Relaxed structures: Cd2ZnS3

In Cd2ZnS3, every Zn atom was replaced by Mg or Hg. Each began in the structure of Cd2ZnS3, and the atoms and the lattice relaxed within its symmetry.

Cd2ZnS3 (P63mc), relaxed in r2SCAN (our DFT code):
{"group": "P6_3mc", "cell": {"a": 4.028, "c": 19.98}, "sites": [["Cd", "2b", "1/3", "2/3", 0.0057], ["Cd", "2b", "1/3", "2/3", 0.3309], ["S", "2b", "1/3", "2/3", 0.1328], ["S", "2b", "1/3", "2/3", 0.4575], ["S", "2b", "1/3", "2/3", 0.7834], ["Zn", "2b", "1/3", "2/3", 0.6668]]}

Cd2ZnS3 (P63mc), relaxed in PBEsol (our DFT code):
{"group": "P6_3mc", "cell": {"a": 3.995, "c": 19.809}, "sites": [["Cd", "2b", "1/3", "2/3", 0.0056], ["Cd", "2b", "1/3", "2/3", 0.331], ["S", "2b", "1/3", "2/3", 0.1327], ["S", "2b", "1/3", "2/3", 0.4575], ["S", "2b", "1/3", "2/3", 0.7836], ["Zn", "2b", "1/3", "2/3", 0.6666]]}

Cd2ZnS3 (P63mc), relaxed in r2SCAN+D4 (our DFT code):
{"group": "P6_3mc", "cell": {"a": 4.01, "c": 19.922}, "sites": [["Cd", "2b", "1/3", "2/3", 0.0059], ["Cd", "2b", "1/3", "2/3", 0.331], ["S", "2b", "1/3", "2/3", 0.1328], ["S", "2b", "1/3", "2/3", 0.4574], ["S", "2b", "1/3", "2/3", 0.7832], ["Zn", "2b", "1/3", "2/3", 0.6667]]}

Cd2ZnS3 (P63mc), relaxed in LDA (CP2K):
{"group": "P6_3mc", "cell": {"a": 3.965, "c": 19.754}, "sites": [["Cd", "2b", "1/3", "2/3", 0.0062], ["Cd", "2b", "1/3", "2/3", 0.3311], ["S", "2b", "1/3", "2/3", 0.1331], ["S", "2b", "1/3", "2/3", 0.4574], ["S", "2b", "1/3", "2/3", 0.7828], ["Zn", "2b", "1/3", "2/3", 0.6664]]}

Cd2MgS3 (P63mc), relaxed in r2SCAN (our DFT code):
{"group": "P6_3mc", "cell": {"a": 4.117, "c": 20.025}, "sites": [["Cd", "2b", "1/3", "2/3", 0.0027], ["Cd", "2b", "1/3", "2/3", 0.3317], ["Mg", "2b", "1/3", "2/3", 0.6655], ["S", "2b", "1/3", "2/3", 0.13], ["S", "2b", "1/3", "2/3", 0.459], ["S", "2b", "1/3", "2/3", 0.7881]]}

Cd2MgS3 (P63mc), relaxed in PBEsol (our DFT code):
{"group": "P6_3mc", "cell": {"a": 4.092, "c": 19.855}, "sites": [["Cd", "2b", "1/3", "2/3", 0.0023], ["Cd", "2b", "1/3", "2/3", 0.3319], ["Mg", "2b", "1/3", "2/3", 0.6654], ["S", "2b", "1/3", "2/3", 0.1295], ["S", "2b", "1/3", "2/3", 0.4591], ["S", "2b", "1/3", "2/3", 0.7889]]}

Cd2MgS3 (P63mc), relaxed in r2SCAN+D4 (our DFT code):
{"group": "P6_3mc", "cell": {"a": 4.101, "c": 19.954}, "sites": [["Cd", "2b", "1/3", "2/3", 0.0028], ["Cd", "2b", "1/3", "2/3", 0.3318], ["Mg", "2b", "1/3", "2/3", 0.6655], ["S", "2b", "1/3", "2/3", 0.1301], ["S", "2b", "1/3", "2/3", 0.4589], ["S", "2b", "1/3", "2/3", 0.788]]}

Cd2MgS3 (P63mc), relaxed in LDA (CP2K):
{"group": "P6_3mc", "cell": {"a": 4.08, "c": 19.789}, "sites": [["Cd", "2b", "1/3", "2/3", 0.0023], ["Cd", "2b", "1/3", "2/3", 0.3319], ["Mg", "2b", "1/3", "2/3", 0.6651], ["S", "2b", "1/3", "2/3", 0.1292], ["S", "2b", "1/3", "2/3", 0.4592], ["S", "2b", "1/3", "2/3", 0.7892]]}

Cd2HgS3 (P63mc), relaxed in r2SCAN (our DFT code):
{"group": "P6_3mc", "cell": {"a": 4.176, "c": 20.362}, "sites": [["Cd", "2b", "1/3", "2/3", 0.3335], ["Cd", "2b", "1/3", "2/3", 0.9992], ["Hg", "2b", "1/3", "2/3", 0.6673], ["S", "2b", "1/3", "2/3", 0.1247], ["S", "2b", "1/3", "2/3", 0.4589], ["S", "2b", "1/3", "2/3", 0.7935]]}

Cd2HgS3 (P63mc), relaxed in PBEsol (our DFT code):
{"group": "P6_3mc", "cell": {"a": 4.137, "c": 20.185}, "sites": [["Cd", "2b", "1/3", "2/3", 0.3336], ["Cd", "2b", "1/3", "2/3", 0.9993], ["Hg", "2b", "1/3", "2/3", 0.6672], ["S", "2b", "1/3", "2/3", 0.1247], ["S", "2b", "1/3", "2/3", 0.4589], ["S", "2b", "1/3", "2/3", 0.7933]]}

Cd2HgS3 (P63mc), relaxed in r2SCAN+D4 (our DFT code):
{"group": "P6_3mc", "cell": {"a": 4.159, "c": 20.285}, "sites": [["Cd", "2b", "1/3", "2/3", 0.3335], ["Cd", "2b", "1/3", "2/3", 0.9992], ["Hg", "2b", "1/3", "2/3", 0.6673], ["S", "2b", "1/3", "2/3", 0.1246], ["S", "2b", "1/3", "2/3", 0.4589], ["S", "2b", "1/3", "2/3", 0.7935]]}

Cd2HgS3 (P63mc), relaxed in LDA (CP2K):
{"group": "P6_3mc", "cell": {"a": 4.112, "c": 20.116}, "sites": [["Cd", "2b", "1/3", "2/3", 0.3336], ["Cd", "2b", "1/3", "2/3", 0.9997], ["Hg", "2b", "1/3", "2/3", 0.6672], ["S", "2b", "1/3", "2/3", 0.125], ["S", "2b", "1/3", "2/3", 0.4588], ["S", "2b", "1/3", "2/3", 0.7927]]}
